Cubic Ta3MnGa2C from first principles

The starting structure is that of Ta3CoAl2C (Fd-3m), with Co replaced by Mn, and Al replaced by Ga.

VASP relaxed the atoms and the lattice in PBE, with PBE PAW potentials (C, Mn_pv, Ga_d, Ta_pv), a 520 eV cutoff, Gaussian smearing of 0.1 eV and 4×4×4 k-points along the computed cell's own vectors. The spins are collinear and spin–orbit coupling is left out, so no moment has an orbital part. An atom's moment is the part within a sphere round it, so the atoms' moments needn't add up to the cell's. In a test, such moments on V to Ni lay typically 0.2 to 0.4 μB from measured ordered moments. In a test, a search of spin orders like the one below ended with antiparallel spins for three in four known antiferromagnets, and with parallel ones for seven in eight ferromagnets.

Computing times, on virtual CPUs of a shared server
Method | k-points | Work | Runs | Total CPU time
PBE (VASP) | 4×4×4 | 1 cell of 28 atoms, relaxed | 9 | 7.2 h
A total includes any relaxation, mostly from another method's geometry, and further runs for band edges, spin states, other properties or references, whose cells and meshes can differ.

The PBE formation energy is against the pure elements, each relaxed by the same method, and has no fitted corrections. In a test on known compounds, such values lay typically 0.05 eV per atom from measured enthalpies, and over 0.18 in one case of ten. It doesn't show whether the crystal is stable against other compounds.

Property | Method and value
Net spin moment of the 28-atom cell | PBE gives 7.44 μB
Formation energy | PBE gives −0.443 eV/atom
Volume | PBE gives 14.11 Å³ per atom

In PBE the state given has parallel spins, and no gap or one of under 0.1 eV. Its spins started with sizes of 4 μB on Mn. The crystal was first relaxed from a start with parallel spins, and two other patterns of signs were then tried at that geometry. The first state is the one given. The nearest other had antiparallel spins that don't cancel, with a net moment of 4.11 μB for this cell, and lay 17 meV per atom of Mn above it. An order that wasn't tried may lie lower. The relaxation kept the symmetry of the atoms and their starting spins. Any distortions of under 0.02 Å were then averaged out.

The crystal is cubic, Fd-3m (No. 227, origin choice 1), with a = 11.649 Å. These and the sites are of the conventional cell, and the computed one has 28 atoms.

Element | Site | Position | Spin moment in PBE (μB)
C | 16d | 0.1250, 0.1250, 0.6250 | −0.02
Mn | 16c | 0.1250, 0.1250, 0.1250 | 2.15
Ga | 32e | 0.1644, 0.1644, 0.3356 | −0.02
Ta | 48f | 0, 0, 0.3077 | −0.08